Relaxed structures: WMoP2Cl2

In WMoP2Cl2, every Cl atom was replaced by Br or I. Each began in the structure of WMoP2Cl2, and the atoms and the lattice relaxed within its symmetry.

WMoP2Cl2 (P-6m2), unstable to distortion according to a learned potential, relaxed in PBE+D3(BJ) (VASP):
{"group": "P-6m2", "cell": {"a": 3.008, "c": 12.814}, "sites": [["Cl", "2g", 0, 0, 0.143], ["Mo", "1b", 0, 0, 0.5], ["P", "2h", "1/3", "2/3", 0.3634], ["W", "1c", "1/3", "2/3", 0]]}

WMoP2Br2 (P-6m2), held on the lattice of WMoP2Cl2, relaxed in PBE+D3(BJ) (VASP):
{"group": "P-6m2", "cell": {"a": 3.008, "c": 12.813}, "sites": [["Br", "2g", 0, 0, 0.1545], ["Mo", "1b", 0, 0, 0.5], ["P", "2h", "1/3", "2/3", 0.3655], ["W", "1c", "1/3", "2/3", 0]]}
